Relaxed structures: ZrGeO4

Biaxial strain was applied to ZrGeO4 in the (010) plane. Positive strain is tensile. Indices refer to the conventional cell of the ordered crystal (Cmmm). The atoms and the rest of the lattice relaxed, so that the only stress is the imposed one.

ZrGeO4 (Cmmm), relaxed in mBEEF (VASP):
{"group": "Cmmm", "cell": {"a": 6.511, "b": 6.679, "c": 3.064}, "sites": [["Ge", "2c", 0, 0.5, 0.5], ["O", "4h", 0.2114, 0, 0.5], ["O", "4i", 0, 0.3172, 0], ["Zr", "2a", 0, 0, 0]]}

ZrGeO4 (Cmmm), relaxed in TPSS (VASP):
{"group": "Cmmm", "cell": {"a": 6.591, "b": 6.731, "c": 3.089}, "sites": [["Ge", "2c", 0, 0.5, 0.5], ["O", "4h", 0.2094, 0, 0.5], ["O", "4i", 0, 0.3164, 0], ["Zr", "2a", 0, 0, 0]]}

ZrGeO4 (Cmmm), -0.75% biaxial strain in the (010) plane, relaxed in r2SCAN (VASP):
{"group": "Cmmm", "cell": {"a": 6.48, "b": 6.692, "c": 3.043}, "sites": [["Ge", "2c", 0, 0.5, 0.5], ["O", "4h", 0.2123, 0, 0.5], ["O", "4i", 0, 0.3169, 0], ["Zr", "2a", 0, 0, 0]]}

ZrGeO4 (Cmmm), -0.75% biaxial strain in the (010) plane, relaxed in PBEsol (Quantum ESPRESSO):
{"group": "Cmmm", "cell": {"a": 6.491, "b": 6.689, "c": 3.035}, "sites": [["Ge", "2c", 0, 0.5, 0.5], ["O", "4h", 0.2111, 0, 0.5], ["O", "4i", 0, 0.3161, 0], ["Zr", "2a", 0, 0, 0]]}

ZrGeO4 (Cmmm), -0.75% biaxial strain in the (010) plane, relaxed in mBEEF (VASP):
{"group": "Cmmm", "cell": {"a": 6.463, "b": 6.686, "c": 3.041}, "sites": [["Ge", "2c", 0, 0.5, 0.5], ["O", "4h", 0.2121, 0, 0.5], ["O", "4i", 0, 0.317, 0], ["Zr", "2a", 0, 0, 0]]}

ZrGeO4 (Cmmm), -0.75% biaxial strain in the (010) plane, relaxed in TPSS (VASP):
{"group": "Cmmm", "cell": {"a": 6.542, "b": 6.742, "c": 3.066}, "sites": [["Ge", "2c", 0, 0.5, 0.5], ["O", "4h", 0.21, 0, 0.5], ["O", "4i", 0, 0.3161, 0], ["Zr", "2a", 0, 0, 0]]}

ZrGeO4 (Cmmm), -0.75% biaxial strain in the (010) plane, relaxed in LDA (SIESTA):
{"group": "Cmmm", "cell": {"a": 6.454, "b": 6.654, "c": 3.037}, "sites": [["Ge", "2c", 0, 0.5, 0.5], ["O", "4h", 0.2099, 0, 0.5], ["O", "4i", 0, 0.315, 0], ["Zr", "2a", 0, 0, 0]]}

ZrGeO4 (Cmmm), -1.5% biaxial strain in the (010) plane, relaxed in r2SCAN (VASP):
{"group": "Cmmm", "cell": {"a": 6.431, "b": 6.703, "c": 3.02}, "sites": [["Ge", "2c", 0, 0.5, 0.5], ["O", "4h", 0.2128, 0, 0.5], ["O", "4i", 0, 0.3166, 0], ["Zr", "2a", 0, 0, 0]]}

ZrGeO4 (Cmmm), -1.5% biaxial strain in the (010) plane, relaxed in PBEsol (Quantum ESPRESSO):
{"group": "Cmmm", "cell": {"a": 6.441, "b": 6.7, "c": 3.012}, "sites": [["Ge", "2c", 0, 0.5, 0.5], ["O", "4h", 0.2117, 0, 0.5], ["O", "4i", 0, 0.3158, 0], ["Zr", "2a", 0, 0, 0]]}

ZrGeO4 (Cmmm), -1.5% biaxial strain in the (010) plane, relaxed in mBEEF (VASP):
{"group": "Cmmm", "cell": {"a": 6.414, "b": 6.695, "c": 3.018}, "sites": [["Ge", "2c", 0, 0.5, 0.5], ["O", "4h", 0.2127, 0, 0.5], ["O", "4i", 0, 0.3168, 0], ["Zr", "2a", 0, 0, 0]]}

ZrGeO4 (Cmmm), -1.5% biaxial strain in the (010) plane, relaxed in TPSS (VASP):
{"group": "Cmmm", "cell": {"a": 6.492, "b": 6.753, "c": 3.043}, "sites": [["Ge", "2c", 0, 0.5, 0.5], ["O", "4h", 0.2105, 0, 0.5], ["O", "4i", 0, 0.3157, 0], ["Zr", "2a", 0, 0, 0]]}

ZrGeO4 (Cmmm), -1.5% biaxial strain in the (010) plane, relaxed in LDA (SIESTA):
{"group": "Cmmm", "cell": {"a": 6.405, "b": 6.664, "c": 3.014}, "sites": [["Ge", "2c", 0, 0.5, 0.5], ["O", "4h", 0.2105, 0, 0.5], ["O", "4i", 0, 0.3147, 0], ["Zr", "2a", 0, 0, 0]]}

ZrGeO4 (Cmmm), -2.25% biaxial strain in the (010) plane, relaxed in r2SCAN (VASP):
{"group": "Cmmm", "cell": {"a": 6.382, "b": 6.714, "c": 2.997}, "sites": [["Ge", "2c", 0, 0.5, 0.5], ["O", "4h", 0.2133, 0, 0.5], ["O", "4i", 0, 0.3162, 0], ["Zr", "2a", 0, 0, 0]]}

ZrGeO4 (Cmmm), -2.25% biaxial strain in the (010) plane, relaxed in PBEsol (Quantum ESPRESSO):
{"group": "Cmmm", "cell": {"a": 6.392, "b": 6.711, "c": 2.989}, "sites": [["Ge", "2c", 0, 0.5, 0.5], ["O", "4h", 0.2122, 0, 0.5], ["O", "4i", 0, 0.3154, 0], ["Zr", "2a", 0, 0, 0]]}

ZrGeO4 (Cmmm), -2.25% biaxial strain in the (010) plane, relaxed in mBEEF (VASP):
{"group": "Cmmm", "cell": {"a": 6.365, "b": 6.705, "c": 2.995}, "sites": [["Ge", "2c", 0, 0.5, 0.5], ["O", "4h", 0.2133, 0, 0.5], ["O", "4i", 0, 0.3164, 0], ["Zr", "2a", 0, 0, 0]]}

ZrGeO4 (Cmmm), -2.25% biaxial strain in the (010) plane, relaxed in TPSS (VASP):
{"group": "Cmmm", "cell": {"a": 6.443, "b": 6.765, "c": 3.02}, "sites": [["Ge", "2c", 0, 0.5, 0.5], ["O", "4h", 0.211, 0, 0.5], ["O", "4i", 0, 0.3154, 0], ["Zr", "2a", 0, 0, 0]]}

ZrGeO4 (Cmmm), -2.25% biaxial strain in the (010) plane, relaxed in LDA (SIESTA):
{"group": "Cmmm", "cell": {"a": 6.357, "b": 6.675, "c": 2.991}, "sites": [["Ge", "2c", 0, 0.5, 0.5], ["O", "4h", 0.211, 0, 0.5], ["O", "4i", 0, 0.3143, 0], ["Zr", "2a", 0, 0, 0]]}

ZrGeO4 (Cmmm), -2.25% biaxial strain in the (010) plane, other dimensions held, relaxed in r2SCAN (VASP):
{"group": "Cmmm", "cell": {"a": 6.382, "b": 6.682, "c": 2.997}, "sites": [["Ge", "2c", 0, 0.5, 0.5], ["O", "4h", 0.2134, 0, 0.5], ["O", "4i", 0, 0.3162, 0], ["Zr", "2a", 0, 0, 0]]}

ZrGeO4 (Cmmm), -2.25% biaxial strain in the (010) plane, other dimensions held, relaxed in PBEsol (Quantum ESPRESSO):
{"group": "Cmmm", "cell": {"a": 6.392, "b": 6.679, "c": 2.989}, "sites": [["Ge", "2c", 0, 0.5, 0.5], ["O", "4h", 0.2123, 0, 0.5], ["O", "4i", 0, 0.3154, 0], ["Zr", "2a", 0, 0, 0]]}

ZrGeO4 (Cmmm), -2.25% biaxial strain in the (010) plane, other dimensions held, relaxed in mBEEF (VASP):
{"group": "Cmmm", "cell": {"a": 6.365, "b": 6.679, "c": 2.995}, "sites": [["Ge", "2c", 0, 0.5, 0.5], ["O", "4h", 0.2134, 0, 0.5], ["O", "4i", 0, 0.3164, 0], ["Zr", "2a", 0, 0, 0]]}

ZrGeO4 (Cmmm), -2.25% biaxial strain in the (010) plane, other dimensions held, relaxed in TPSS (VASP):
{"group": "Cmmm", "cell": {"a": 6.443, "b": 6.731, "c": 3.02}, "sites": [["Ge", "2c", 0, 0.5, 0.5], ["O", "4h", 0.2111, 0, 0.5], ["O", "4i", 0, 0.3153, 0], ["Zr", "2a", 0, 0, 0]]}

ZrGeO4 (Cmmm), -2.25% biaxial strain in the (010) plane, other dimensions held, relaxed in LDA (SIESTA):
{"group": "Cmmm", "cell": {"a": 6.357, "b": 6.645, "c": 2.991}, "sites": [["Ge", "2c", 0, 0.5, 0.5], ["O", "4h", 0.2111, 0, 0.5], ["O", "4i", 0, 0.3143, 0], ["Zr", "2a", 0, 0, 0]]}
